Relaxed structures: Mo5Cr3N8

One point defect at a time was put into Mo5Cr3N8: Cr vacancy (site 2 of 2); B interstitial; C interstitial. The perfect cell has 32 atoms. Its lattice was held, and the atoms relaxed.

Mo5Cr3N8 (Pmm2), relaxed in r2SCAN:
{"group": "Pmm2", "cell": {"a": 2.806, "b": 10.955, "c": 4.85}, "sites": [["Cr", "1d", 0.5, 0.5, 0.4957], ["Cr", "2g", 0, 0.2521, 0.9833], ["Mo", "1a", 0, 0, 0.0006], ["Mo", "1b", 0, 0.5, 0.005], ["Mo", "1c", 0.5, 0, 0.5029], ["Mo", "2h", 0.5, 0.2552, 0.5104], ["N", "2g", 0, 0.1263, 0.3309], ["N", "2g", 0, 0.3829, 0.6663], ["N", "2h", 0.5, 0.1265, 0.84], ["N", "2h", 0.5, 0.376, 0.167]]}

Mo5Cr3N8 (Pmm2), relaxed in PBEsol:
{"group": "Pmm2", "cell": {"a": 2.787, "b": 10.913, "c": 4.813}, "sites": [["Cr", "1d", 0.5, 0.5, 0.4956], ["Cr", "2g", 0, 0.2519, 0.9973], ["Mo", "1a", 0, 0, 0.9997], ["Mo", "1b", 0, 0.5, 0.002], ["Mo", "1c", 0.5, 0, 0.5034], ["Mo", "2h", 0.5, 0.255, 0.5019], ["N", "2g", 0, 0.1257, 0.3299], ["N", "2g", 0, 0.3816, 0.665], ["N", "2h", 0.5, 0.1279, 0.8398], ["N", "2h", 0.5, 0.377, 0.1657]]}

A neutral Cr vacancy (site 2 of 2) in Mo5Cr3N8 (Pmm2), 32-atom cell, spin-polarized, relaxed in r2SCAN:
{"group": "Amm2", "cell": {"a": 10.955, "b": 5.612, "c": 9.7}, "sites": [["Cr", "2b", 0.5, 0, 0.4952], ["Cr", "8f", 0.2547, 0.2487, 0.2504], ["Mo", "2a", 0, 0, 0.4982], ["Mo", "2a", 0, 0, 0.9986], ["Mo", "4c", 0.2543, 0, 0.5037], ["Mo", "4c", 0.265, 0, 0.9992], ["Mo", "4d", 0, 0.2486, 0.752], ["Mo", "4e", 0.5, 0.2493, 0.2509], ["N", "4c", 0.1263, 0, 0.8322], ["N", "4c", 0.1266, 0, 0.3306], ["N", "4c", 0.369, 0, 0.1734], ["N", "4c", 0.3787, 0, 0.6664], ["N", "8f", 0.1228, 0.2496, 0.5852], ["N", "8f", 0.3737, 0.2477, 0.4116]]}

A neutral Cr vacancy (site 2 of 2) in Mo5Cr3N8 (Pmm2), 32-atom cell, spin-polarized, relaxed in PBEsol:
{"group": "Amm2", "cell": {"a": 10.913, "b": 5.573, "c": 9.626}, "sites": [["Cr", "2b", 0.5, 0, 0.4982], ["Cr", "8f", 0.2519, 0.2351, 0.2582], ["Mo", "2a", 0, 0, 0.0003], ["Mo", "2a", 0, 0, 0.5002], ["Mo", "4c", 0.2557, 0, 0.4974], ["Mo", "4c", 0.2653, 0, 0.9934], ["Mo", "4d", 0, 0.2483, 0.7503], ["Mo", "4e", 0.5, 0.248, 0.2474], ["N", "4c", 0.1259, 0, 0.3314], ["N", "4c", 0.1275, 0, 0.8313], ["N", "4c", 0.3687, 0, 0.1719], ["N", "4c", 0.3805, 0, 0.6639], ["N", "8f", 0.1255, 0.2498, 0.0852], ["N", "8f", 0.3796, 0.2481, 0.4128]]}

A neutral B interstitial in Mo5Cr3N8 (Pmm2), 32-atom cell, spin-polarized, relaxed in PBEsol:
33
Lattice="-2.7865 0 -4.8132 2.7865 0 -4.8132 0 -10.9132 0" pbc="T T T"
Mo 0.005 -10.857 -9.616
Cr 0.005 -8.128 -9.61
N 0.005 -9.424 -8.065
N 0.005 -1.276 -8.018
Mo -1.337 -10.771 -7.156
Mo 1.346 -10.771 -7.156
Mo -1.389 -8.06 -7.218
Mo -1.259 -2.786 -7.192
Mo 1.268 -2.786 -7.192
N 0.005 -4.221 -6.464
N 0.005 -6.725 -6.415
N -1.419 -9.38 -5.556
N 1.428 -9.38 -5.556
N -1.363 -1.313 -5.582
N 1.372 -1.313 -5.582
Cr 0.005 -2.808 -5.128
Mo 0.005 -10.746 -4.833
Cr 0.005 -8.096 -4.798
Mo 0.005 -5.436 -4.8
N -1.437 -4.124 -4.059
N 1.446 -4.124 -4.059
N -1.386 -6.749 -4.018
N 1.395 -6.749 -4.018
N 0.005 -2.325 -3.444
N 0.005 -9.438 -3.213
B 0.005 -1.022 -3.151
Cr -1.374 -5.434 -2.454
Cr 1.383 -5.434 -2.454
Mo -1.388 -8.06 -2.405
N 0.005 -6.688 -1.645
N 0.005 -4.132 -1.611
Cr 0.005 -2.752 -0.057
Mo 0.005 -5.452 -0.017

A neutral C interstitial in Mo5Cr3N8 (Pmm2), 32-atom cell, relaxed in r2SCAN:
33
Lattice="-2.8062 0 -4.8499 2.8062 0 -4.8499 0 -10.9551 0" pbc="T T T"
N 0.023 -9.448 -8.078
N 0.048 -1.284 -8.087
Mo -1.361 -10.89 -7.252
Cr -1.361 -5.446 -7.263
Mo -1.361 -8.089 -7.205
Mo -1.361 -2.75 -7.241
N 0.049 -6.702 -6.467
N 0.013 -4.168 -6.462
N -1.361 -9.442 -5.644
N 1.446 -9.433 -5.62
N -1.361 -1.318 -5.598
C 1.446 -0.957 -5.626
N 1.446 -2.249 -5.47
Cr 0.054 -8.106 -4.946
Mo -2.73 -10.786 -4.817
Mo 0.008 -10.786 -4.817
Mo -2.777 -5.459 -4.822
Mo 0.056 -5.459 -4.822
Cr -2.575 -2.801 -4.678
Cr -0.147 -2.801 -4.678
N -1.361 -6.805 -4.047
N 1.446 -6.815 -4.042
N -1.361 -4.172 -4.02
N 1.446 -4.169 -3.946
N 0.062 -9.448 -3.228
N 0.037 -1.284 -3.237
Mo -1.361 -2.808 -2.528
Mo -1.361 -10.814 -2.445
Mo -1.361 -8.081 -2.366
Cr -1.361 -5.449 -2.417
N 0.036 -6.702 -1.617
N 0.072 -4.168 -1.612
Cr 0.031 -8.106 -0.097

A neutral C interstitial in Mo5Cr3N8 (Pmm2), 32-atom cell, relaxed in PBEsol:
33
Lattice="-2.7865 0 -4.8132 2.7865 0 -4.8132 0 -10.9132 0" pbc="T T T"
N 0.022 -9.418 -8.019
N 0.047 -1.29 -8.034
Mo -1.351 -10.849 -7.197
Mo -1.351 -8.062 -7.184
Cr -1.351 -5.429 -7.212
Mo -1.351 -2.736 -7.182
N 0.05 -6.69 -6.416
N 0.017 -4.154 -6.421
N -1.351 -9.387 -5.599
N 1.435 -9.384 -5.575
N -1.351 -1.317 -5.557
C 1.435 -0.96 -5.592
N 1.435 -2.249 -5.412
Cr -2.762 -8.081 -4.853
Cr 0.06 -8.081 -4.853
Mo -2.709 -10.746 -4.788
Mo 0.006 -10.746 -4.788
Mo -2.756 -5.432 -4.791
Mo 0.054 -5.432 -4.791
Cr -2.555 -2.788 -4.646
Cr -0.147 -2.788 -4.646
N -1.351 -6.759 -4.015
N 1.435 -6.763 -4.008
N -1.351 -4.148 -3.988
N 1.435 -4.14 -3.922
N 0.062 -9.418 -3.206
N 0.038 -1.29 -3.221
Mo -1.351 -2.793 -2.497
Mo -1.351 -10.779 -2.434
Mo -1.351 -8.056 -2.38
Cr -1.351 -5.431 -2.399
N 0.034 -6.69 -1.603
N 0.067 -4.154 -1.608
